Relaxed structures: SbSI

One point defect at a time was put into SbSI: I vacancy; Sb interstitial; Cu interstitial. The perfect cell has 24 atoms. Its lattice was held, and the atoms relaxed.

SbSI (Pnma), relaxed in r2SCAN+D3(BJ) (our DFT code):
{"group": "Pnma", "cell": {"a": 8.657, "b": 4.085, "c": 10.25}, "sites": [["I", "4c", 0.0101, 0.75, 0.3265], ["S", "4c", 0.1539, 0.25, 0.0442], ["Sb", "4c", 0.1158, 0.75, 0.8757]]}

SbSI (Pnma), relaxed in rVV10 (our DFT code):
{"group": "Pnma", "cell": {"a": 8.654, "b": 4.148, "c": 10.33}, "sites": [["I", "4c", 0.0087, 0.75, 0.3305], ["S", "4c", 0.157, 0.25, 0.0462], ["Sb", "4c", 0.1204, 0.75, 0.876]]}

SbSI (Pnma), relaxed in r2SCAN+rVV10 (our DFT code):
{"group": "Pnma", "cell": {"a": 8.63, "b": 4.087, "c": 10.229}, "sites": [["I", "4c", 0.0093, 0.75, 0.3269], ["S", "4c", 0.1541, 0.25, 0.0451], ["Sb", "4c", 0.1175, 0.75, 0.8761]]}

SbSI (Pnma), relaxed in LDA (CP2K):
{"group": "Pnma", "cell": {"a": 8.356, "b": 4.044, "c": 9.953}, "sites": [["I", "4c", 0.0077, 0.75, 0.3322], ["S", "4c", 0.1587, 0.25, 0.05], ["Sb", "4c", 0.1276, 0.75, 0.8763]]}

A neutral I vacancy in SbSI (Pnma), 24-atom cell, relaxed in r2SCAN+D3(BJ) (our DFT code):
23
Lattice="0 0 8.1692 8.6566 0 0 0 10.2501 0" pbc="T T T"
I 4.233 1.796 1.979
I 8.545 3.336 1.982
S 5.665 5.595 2.005
Sb 3.332 6.42 1.971
S 1.348 9.77 2.091
Sb 7.677 8.975 2.179
S 7.314 0.561 4.039
Sb 1.048 1.303 4.039
Sb 5.284 3.844 4.039
S 2.962 4.692 4.039
I 4.43 8.503 4.039
Sb 7.677 8.975 5.898
S 1.348 9.77 5.987
I 4.233 1.796 6.098
I 8.545 3.336 6.095
S 5.665 5.595 6.072
Sb 3.332 6.42 6.106
S 7.316 0.26 8.123
Sb 0.936 1.21 8.123
Sb 5.362 3.883 8.123
S 3.015 4.696 8.123
I 0.132 6.915 8.123
I 4.406 8.483 8.123

A neutral I vacancy in SbSI (Pnma), 24-atom cell, relaxed in rVV10 (our DFT code):
23
Lattice="0 0 8.2955 8.6541 0 0 0 10.3299 0" pbc="T T T"
I 4.242 1.776 2.006
I 8.559 3.404 2.031
S 5.697 5.664 2.04
Sb 3.296 6.471 1.998
S 1.365 9.81 2.107
Sb 7.623 9.034 2.184
S 7.288 0.557 4.101
Sb 1.082 1.292 4.101
Sb 5.319 3.887 4.101
S 2.926 4.722 4.101
I 4.411 8.616 4.101
Sb 7.623 9.034 6.018
S 1.365 9.81 6.095
I 4.242 1.776 6.196
I 8.559 3.404 6.172
S 5.697 5.664 6.162
Sb 3.296 6.471 6.204
S 7.285 0.298 8.249
Sb 0.982 1.215 8.249
Sb 5.407 3.914 8.249
S 2.996 4.713 8.249
I 0.117 6.911 8.249
I 4.397 8.595 8.249

A neutral I vacancy in SbSI (Pnma), 24-atom cell, relaxed in r2SCAN+rVV10 (our DFT code):
23
Lattice="0 0 8.1731 8.6295 0 0 0 10.2285 0" pbc="T T T"
I 4.225 1.787 1.98
I 8.523 3.333 1.985
S 5.65 5.59 2.007
Sb 3.309 6.403 1.973
S 1.346 9.742 2.089
Sb 7.638 8.961 2.174
S 7.289 0.564 4.041
Sb 1.056 1.297 4.041
Sb 5.281 3.837 4.041
S 2.951 4.673 4.041
I 4.409 8.49 4.041
Sb 7.638 8.961 5.907
S 1.346 9.742 5.992
I 4.225 1.787 6.101
I 8.523 3.333 6.096
S 5.65 5.59 6.074
Sb 3.309 6.403 6.108
S 7.29 0.273 8.127
Sb 0.95 1.206 8.127
Sb 5.357 3.877 8.127
S 3.002 4.678 8.127
I 0.124 6.897 8.127
I 4.387 8.468 8.127

A neutral I vacancy in SbSI (Pnma), 24-atom cell, relaxed in LDA (CP2K):
23
Lattice="0 0 8.0887 8.3564 0 0 0 9.9527 0" pbc="T T T"
I 4.103 1.679 1.955
I 8.271 3.316 1.981
S 5.517 5.475 1.988
Sb 3.128 6.214 1.951
Sb 7.3 8.723 2.132
S 1.33 9.433 2.051
S 7.019 0.597 3.999
Sb 1.097 1.266 3.999
Sb 5.213 3.728 3.999
S 2.825 4.489 3.999
I 4.241 8.31 3.999
Sb 7.3 8.723 5.866
S 1.33 9.433 5.947
I 4.103 1.679 6.042
I 8.271 3.316 6.017
S 5.517 5.475 6.009
Sb 3.128 6.214 6.047
S 7.012 0.337 8.043
Sb 1.006 1.175 8.043
Sb 5.275 3.751 8.043
S 2.873 4.488 8.043
I 0.102 6.666 8.043
I 4.245 8.283 8.043

A neutral Sb interstitial in SbSI (Pnma), 24-atom cell, relaxed in r2SCAN+D3(BJ) (our DFT code):
25
Lattice="0 0 8.1692 8.6566 0 0 0 10.2501 0" pbc="T T T"
I 4.069 1.972 1.995
I 8.325 3.315 2.005
S 5.598 5.815 2.126
Sb 3.244 6.696 2.112
Sb 7.514 8.857 2.116
S 1.237 9.518 2.515
S 7.126 0.453 4.07
Sb 0.852 1.235 4.07
Sb 5.324 4.133 4.07
S 2.917 4.946 4.07
I 8.504 6.607 4.07
I 4.428 8.739 4.07
S 1.237 9.518 5.625
S 5.598 5.815 6.014
Sb 3.244 6.696 6.028
Sb 7.514 8.857 6.024
I 4.069 1.972 6.145
I 8.325 3.315 6.136
S 7.733 0.179 8.155
Sb 1.762 2.544 8.155
Sb 5.406 4.257 8.155
S 3.076 5.138 8.155
I 8.595 6.764 8.155
I 4.674 8.648 8.155
Sb 1.566 9.949 8.155

A neutral Sb interstitial in SbSI (Pnma), 24-atom cell, relaxed in rVV10 (our DFT code):
25
Lattice="0 0 8.2955 8.6541 0 0 0 10.3299 0" pbc="T T T"
I 4.17 1.926 2.024
I 8.376 3.373 2.033
S 5.59 5.898 2.167
Sb 3.157 6.724 2.161
Sb 7.451 8.965 2.153
S 1.247 9.565 2.561
S 7.116 0.519 4.133
Sb 0.92 1.258 4.133
Sb 5.352 4.16 4.133
S 2.874 4.912 4.133
I 8.488 6.63 4.133
I 4.388 8.85 4.133
S 1.247 9.565 5.705
S 5.59 5.898 6.099
Sb 3.157 6.724 6.105
Sb 7.451 8.965 6.114
I 4.17 1.926 6.242
I 8.376 3.373 6.234
S 7.675 0.235 8.281
Sb 1.837 2.535 8.281
Sb 5.483 4.329 8.281
S 3.056 5.168 8.281
I 8.545 6.781 8.281
I 4.62 8.738 8.281
Sb 1.556 9.98 8.281

A neutral Sb interstitial in SbSI (Pnma), 24-atom cell, relaxed in r2SCAN+rVV10 (our DFT code):
25
Lattice="0 0 8.1731 8.6295 0 0 0 10.2285 0" pbc="T T T"
I 4.077 1.953 1.994
I 8.315 3.32 2.004
S 5.577 5.811 2.131
Sb 3.211 6.671 2.117
Sb 7.476 8.853 2.119
S 1.232 9.5 2.518
S 7.1 0.474 4.072
Sb 0.863 1.246 4.072
Sb 5.322 4.124 4.072
S 2.902 4.913 4.072
I 8.469 6.595 4.072
I 4.403 8.72 4.072
S 1.232 9.5 5.626
S 5.577 5.811 6.014
Sb 3.211 6.671 6.027
Sb 7.476 8.853 6.025
I 4.077 1.953 6.15
I 8.315 3.32 6.14
S 7.702 0.195 8.159
Sb 1.781 2.52 8.159
Sb 5.407 4.257 8.159
S 3.063 5.117 8.159
I 8.549 6.746 8.159
I 4.651 8.624 8.159
Sb 1.562 9.905 8.159

A neutral Sb interstitial in SbSI (Pnma), 24-atom cell, relaxed in LDA (CP2K):
25
Lattice="0 0 8.0887 8.3564 0 0 0 9.9527 0" pbc="T T T"
I 4.095 1.842 1.962
I 8.083 3.273 1.981
S 5.391 5.742 2.109
Sb 2.964 6.474 2.108
Sb 7.154 8.655 2.106
S 1.231 9.207 2.519
S 6.865 0.554 4.03
Sb 0.946 1.278 4.03
Sb 5.226 4.027 4.03
S 2.754 4.678 4.03
I 8.171 6.367 4.03
I 4.223 8.542 4.03
S 1.231 9.207 5.542
S 5.391 5.742 5.951
Sb 2.964 6.474 5.952
Sb 7.154 8.655 5.954
I 4.095 1.842 6.098
I 8.083 3.273 6.079
S 7.419 0.269 8.074
Sb 1.817 2.365 8.074
Sb 5.332 4.179 8.074
S 2.905 4.937 8.074
I 8.199 6.489 8.074
I 4.484 8.403 8.074
Sb 1.526 9.52 8.074

A neutral Cu interstitial in SbSI (Pnma), 24-atom cell, relaxed in r2SCAN+D3(BJ) (our DFT code):
25
Lattice="0 0 8.1692 8.6566 0 0 0 10.2501 0" pbc="T T T"
Cu 6.875 1.45 1.968
I 4.322 1.833 1.968
I 0.015 3.395 1.968
S 5.74 5.667 1.968
Sb 3.382 6.475 1.968
Sb 7.746 8.931 1.968
S 1.445 9.746 1.968
S 7.441 0.455 3.978
Sb 1.168 1.196 4.046
Sb 5.44 3.996 4.044
S 3.079 4.753 4.007
I 0.151 6.835 4.026
I 4.485 8.558 4.025
I 4.345 1.847 6.052
I 0.025 3.304 6.052
S 5.728 5.7 6.052
Sb 3.355 6.489 6.052
Sb 7.7 8.81 6.052
S 1.37 9.732 6.052
S 7.441 0.455 8.127
Sb 1.168 1.196 8.058
Sb 5.44 3.996 8.061
S 3.079 4.753 8.098
I 0.151 6.835 8.079
I 4.485 8.558 8.08

A neutral Cu interstitial in SbSI (Pnma), 24-atom cell, relaxed in rVV10 (our DFT code):
25
Lattice="0 0 8.2955 8.6541 0 0 0 10.3299 0" pbc="T T T"
Cu 6.858 1.489 1.998
I 4.268 1.846 1.998
I 0.054 3.442 1.998
S 5.768 5.736 1.998
Sb 3.356 6.542 1.998
Sb 7.723 8.977 1.998
S 1.48 9.791 1.998
S 7.423 0.47 4.048
Sb 1.217 1.19 4.118
Sb 5.472 4.038 4.114
S 3.049 4.778 4.078
I 0.135 6.842 4.088
I 4.481 8.669 4.085
I 4.367 1.814 6.146
I 0.036 3.365 6.146
S 5.746 5.774 6.146
Sb 3.298 6.533 6.146
Sb 7.644 8.886 6.146
S 1.399 9.768 6.146
S 7.423 0.47 8.244
Sb 1.217 1.19 8.174
Sb 5.472 4.038 8.178
S 3.049 4.778 8.214
I 0.135 6.842 8.204
I 4.481 8.669 8.207

A neutral Cu interstitial in SbSI (Pnma), 24-atom cell, relaxed in r2SCAN+rVV10 (our DFT code):
25
Lattice="0 0 8.1731 8.6295 0 0 0 10.2285 0" pbc="T T T"
Cu 6.859 1.454 1.969
I 4.304 1.831 1.969
I 0.027 3.393 1.969
S 5.725 5.662 1.969
Sb 3.36 6.457 1.969
Sb 7.707 8.916 1.969
S 1.441 9.718 1.969
S 7.416 0.462 3.983
Sb 1.177 1.189 4.049
Sb 5.437 3.99 4.046
S 3.067 4.733 4.011
I 0.146 6.817 4.027
I 4.465 8.543 4.026
I 4.34 1.836 6.055
I 0.031 3.303 6.055
S 5.712 5.696 6.055
Sb 3.33 6.468 6.055
Sb 7.661 8.795 6.055
S 1.369 9.702 6.055
S 7.416 0.462 8.127
Sb 1.177 1.189 8.061
Sb 5.437 3.99 8.064
S 3.067 4.733 8.099
I 0.146 6.817 8.083
I 4.465 8.543 8.085

A neutral Cu interstitial in SbSI (Pnma), 24-atom cell, relaxed in LDA (CP2K):
25
Lattice="0 0 8.0887 8.3564 0 0 0 9.9527 0" pbc="T T T"
Cu 6.655 1.418 1.948
I 4.113 1.789 1.948
I 0.084 3.327 1.948
S 5.588 5.572 1.948
Sb 3.181 6.298 1.948
Sb 7.389 8.647 1.948
S 1.435 9.395 1.948
S 7.147 0.488 3.958
Sb 1.226 1.14 4.015
Sb 5.35 3.894 4.004
S 2.936 4.566 3.975
I 0.124 6.569 3.983
I 4.31 8.377 3.985
I 4.234 1.741 5.993
I 0.047 3.258 5.993
S 5.562 5.608 5.993
Sb 3.127 6.287 5.993
Sb 7.305 8.564 5.993
S 1.357 9.367 5.993
S 7.147 0.488 8.027
Sb 1.226 1.14 7.97
Sb 5.35 3.894 7.981
S 2.936 4.566 8.01
I 0.124 6.569 8.002
I 4.31 8.377 8
